Relaxed structures: Y2MnAuC

In Y2MnAuC, one C atom in 6 was replaced by B, N or O. All runs used one cell of 30 atoms, in which the atoms and the lattice relaxed.

Y2MnAuC (P4/mmm), spin-polarized, relaxed in r2SCAN:
{"group": "P4/mmm", "cell": {"a": 4.952, "c": 3.902}, "sites": [["Au", "1c", 0.5, 0.5, 0], ["C", "1b", 0, 0, 0.5], ["Mn", "1a", 0, 0, 0], ["Y", "2e", 0, 0.5, 0.5]]}

Y2MnAuC (P4/mmm), spin-polarized, relaxed in PBEsol:
{"group": "P4/mmm", "cell": {"a": 4.908, "c": 3.776}, "sites": [["Au", "1c", 0.5, 0.5, 0], ["C", "1b", 0, 0, 0.5], ["Mn", "1a", 0, 0, 0], ["Y", "2e", 0, 0.5, 0.5]]}

B substituting for C in Y2MnAuC (P4/mmm), 1 in 6, spin-polarized, relaxed in r2SCAN:
{"group": "I4/mmm", "cell": {"a": 7.025, "c": 23.536}, "sites": [["Au", "4d", 0, 0.5, 0.25], ["Au", "8g", 0, 0.5, 0.0844], ["B", "2b", 0, 0, 0.5], ["C", "2a", 0, 0, 0], ["C", "4e", 0, 0, 0.1666], ["C", "4e", 0, 0, 0.3318], ["Mn", "4e", 0, 0, 0.0837], ["Mn", "4e", 0, 0, 0.2494], ["Mn", "4e", 0, 0, 0.4144], ["Y", "8h", 0.2465, 0.2465, 0], ["Y", "16m", 0.25, 0.25, 0.167]]}

B substituting for C in Y2MnAuC (P4/mmm), 1 in 6, spin-polarized, relaxed in PBEsol:
{"group": "I4/mmm", "cell": {"a": 6.959, "c": 22.789}, "sites": [["Au", "4d", 0, 0.5, 0.25], ["Au", "8g", 0, 0.5, 0.0845], ["B", "2b", 0, 0, 0.5], ["C", "2a", 0, 0, 0], ["C", "4e", 0, 0, 0.1662], ["C", "4e", 0, 0, 0.3312], ["Mn", "4e", 0, 0, 0.0834], ["Mn", "4e", 0, 0, 0.249], ["Mn", "4e", 0, 0, 0.414], ["Y", "8h", 0.2471, 0.2471, 0], ["Y", "16m", 0.2499, 0.2499, 0.1671]]}

N substituting for C in Y2MnAuC (P4/mmm), 1 in 6, spin-polarized, relaxed in r2SCAN:
{"group": "I4/mmm", "cell": {"a": 6.99, "c": 23.354}, "sites": [["Au", "4d", 0, 0.5, 0.25], ["Au", "8g", 0, 0.5, 0.0819], ["C", "2a", 0, 0, 0], ["C", "4e", 0, 0, 0.1667], ["C", "4e", 0, 0, 0.3341], ["Mn", "4e", 0, 0, 0.0832], ["Mn", "4e", 0, 0, 0.2503], ["Mn", "4e", 0, 0, 0.4166], ["N", "2b", 0, 0, 0.5], ["Y", "8h", 0.2494, 0.2494, 0.5], ["Y", "16m", 0.2498, 0.2498, 0.1665]]}

N substituting for C in Y2MnAuC (P4/mmm), 1 in 6, spin-polarized, relaxed in PBEsol:
{"group": "I4/mmm", "cell": {"a": 6.931, "c": 22.571}, "sites": [["Au", "4d", 0, 0.5, 0.25], ["Au", "8g", 0, 0.5, 0.0822], ["C", "2a", 0, 0, 0], ["C", "4e", 0, 0, 0.1668], ["C", "4e", 0, 0, 0.3342], ["Mn", "4e", 0, 0, 0.0833], ["Mn", "4e", 0, 0, 0.2504], ["Mn", "4e", 0, 0, 0.4168], ["N", "2b", 0, 0, 0.5], ["Y", "8h", 0.249, 0.249, 0.5], ["Y", "16m", 0.2499, 0.2499, 0.1661]]}

O substituting for C in Y2MnAuC (P4/mmm), 1 in 6, spin-polarized, relaxed in r2SCAN:
{"group": "I4/mmm", "cell": {"a": 6.991, "c": 23.364}, "sites": [["Au", "4d", 0, 0.5, 0.25], ["Au", "8g", 0, 0.5, 0.0807], ["C", "2a", 0, 0, 0], ["C", "4e", 0, 0, 0.1669], ["C", "4e", 0, 0, 0.334], ["Mn", "4e", 0, 0, 0.0835], ["Mn", "4e", 0, 0, 0.2503], ["Mn", "4e", 0, 0, 0.4148], ["O", "2b", 0, 0, 0.5], ["Y", "8h", 0.2475, 0.2475, 0], ["Y", "16m", 0.2494, 0.2494, 0.1666]]}

O substituting for C in Y2MnAuC (P4/mmm), 1 in 6, spin-polarized, relaxed in PBEsol:
30
Lattice="4.8987 -4.8987 0 -4.8987 -4.8987 0 -4.8987 0 -11.2864" pbc="T T T"
Mn -4.899 -4.899 -11.284
Au -2.449 -7.348 -11.237
Au -2.449 -2.449 -11.237
Y -4.899 -7.341 -9.405
Y -7.341 -4.899 -9.405
C -4.899 -4.899 -9.405
Y -2.456 -4.899 -9.405
O 0 -4.899 -9.405
Y -4.899 -2.456 -9.405
Au -2.449 -7.348 -7.573
Au -2.449 -2.449 -7.573
Mn -4.899 -4.899 -7.526
Mn 0 -4.899 -7.482
Y -4.899 -7.346 -5.66
Y -7.346 -4.899 -5.66
Y -2.452 -4.899 -5.66
C 0 -4.899 -5.654
Y -4.899 -2.452 -5.66
C -4.899 -4.899 -5.646
Au -2.449 -7.348 -3.762
Mn -4.899 -4.899 -3.758
Mn 0 -4.899 -3.766
Au -2.449 -2.449 -3.762
Y 0 -7.346 -1.865
C -4.899 -4.899 -1.87
Y -2.447 -4.899 -1.865
C 0 -4.899 -1.878
Y 2.447 -4.899 -1.865
Y 0 -2.452 -1.865
Mn -4.899 -4.899 -0.042
